Relaxed structures: WSiC2

The amount of B in WSiC2 was varied, by putting it in place of one Si atom (site 1 of 3) in cells of 36 and 24 atoms. In each cell the atoms and the lattice relaxed.

B substituting for Si (site 1 of 3) in WSiC2 (P3m1), 11.1% B, relaxed in PBEsol (GPAW):
{"group": "P31m", "cell": {"a": 5.327, "c": 16.51}, "sites": [["B", "1a", 0, 0, 0.8423], ["C", "1a", 0, 0, 0.0544], ["C", "1a", 0, 0, 0.7322], ["C", "2b", "1/3", "2/3", 0.0545], ["C", "2b", "1/3", "2/3", 0.7219], ["C", "3c", 0, 0.3312, 0.5457], ["C", "3c", 0, 0.3333, 0.2064], ["C", "3c", 0, 0.6666, 0.3599], ["C", "3c", 0, 0.6931, 0.8695], ["Si", "1a", 0, 0, 0.1702], ["Si", "2b", "1/3", "2/3", 0.1701], ["Si", "2b", "1/3", "2/3", 0.8402], ["Si", "3c", 0, 0.3333, 0.3233], ["W", "3c", 0, 0.3243, 0.6673], ["W", "3c", 0, 0.665, 0.4875], ["W", "3c", 0, 0.6672, 0.9959]]}

B substituting for Si (site 1 of 3) in WSiC2 (P3m1), 16.7% B, relaxed in PBEsol (GPAW):
24
Lattice="1.535 2.6587 0 1.535 -2.6587 0 0 0 -32.8333" pbc="T T T"
C 0 0 -30.745
Si 1.535 -0.886 -30.177
C 1.535 -0.886 -28.226
W 1.535 0.886 -27.258
C 1.535 0.886 -25.249
W 0 0 -24.289
C 0 0 -22.189
Si 1.535 0.886 -21.575
C 1.535 0.886 -19.653
Si 1.535 -0.886 -19.045
C 1.535 -0.886 -17.151
W 0 0 -16.153
C 0 0 -14.187
B 1.535 -0.886 -13.812
C 1.535 -0.886 -12.132
W 1.535 0.886 -11.134
C 1.535 0.886 -9.134
W 0 0 -8.157
C 0 0 -6.054
Si 1.535 0.886 -5.449
C 1.535 0.886 -3.52
Si 1.535 -0.886 -2.919
C 1.535 -0.886 -1.01
W 0 0 -0.032
